Relaxed structures: In3GaSe4

The amount of Sn in a sheet of In3GaSe4 was varied, by putting it in place of one In atom (site 3 of 3) in cells of 32 and 16 atoms. In each cell the atoms and the in-plane lattice relaxed.

Sn substituting for In (site 3 of 3) in a sheet of In3GaSe4, 8.33% Sn, relaxed in PBEsol (GPAW):
32
Lattice="6.8613 -7.8663 0 6.8613 7.8663 0 0 0 18.3298" pbc="T T F"
Se 6.916 -3.923 6.489
Se 0.055 -0.01 6.489
Se 6.939 -0.021 6.491
Se 6.939 3.954 6.491
Se 3.379 -1.966 6.598
Se 10.24 -1.968 6.598
Se 3.359 1.967 6.624
Se 10.255 1.967 6.605
In 5.749 -5.9 7.769
In 5.721 -1.982 7.784
Sn 5.746 1.967 7.755
In 5.721 5.915 7.784
In 9.097 -3.904 7.969
In 2.236 -0.03 7.969
In 9.156 0.002 7.963
In 9.156 3.931 7.963
In 5.757 -5.9 10.529
In 5.741 -1.968 10.543
In 5.741 5.901 10.543
Ga 9.091 -3.918 10.59
Ga 2.23 -0.015 10.59
Ga 9.137 -0.001 10.585
Ga 9.137 3.934 10.585
In 5.732 1.967 10.669
Se 3.341 -1.963 11.696
Se 10.202 -1.97 11.696
Se 3.267 1.967 11.701
Se 10.215 1.967 11.686
Se 6.952 -3.93 11.822
Se 0.091 -0.003 11.822
Se 7.007 -0.042 11.833
Se 7.007 3.975 11.833

Sn substituting for In (site 3 of 3) in a sheet of In3GaSe4, 16.7% Sn, relaxed in PBEsol (GPAW):
16
Lattice="0 -7.8781 0 6.8492 3.939 0 0 0 18.3298" pbc="T T F"
Se 0.041 -7.843 6.466
Se 3.14 -5.909 6.548
Se 0.041 -3.974 6.466
Se 3.373 -1.97 6.633
Sn 5.599 1.97 7.646
In 5.712 -1.97 7.809
In 2.204 -3.904 7.996
In 2.204 -0.035 7.996
Ga 2.289 -3.951 10.616
In 5.784 -1.97 10.563
Ga 2.289 0.012 10.616
In 5.88 1.97 10.565
Se 3.423 -5.909 11.667
Se 3.376 -1.97 11.689
Se 0.164 -3.992 11.878
Se 0.164 0.053 11.878
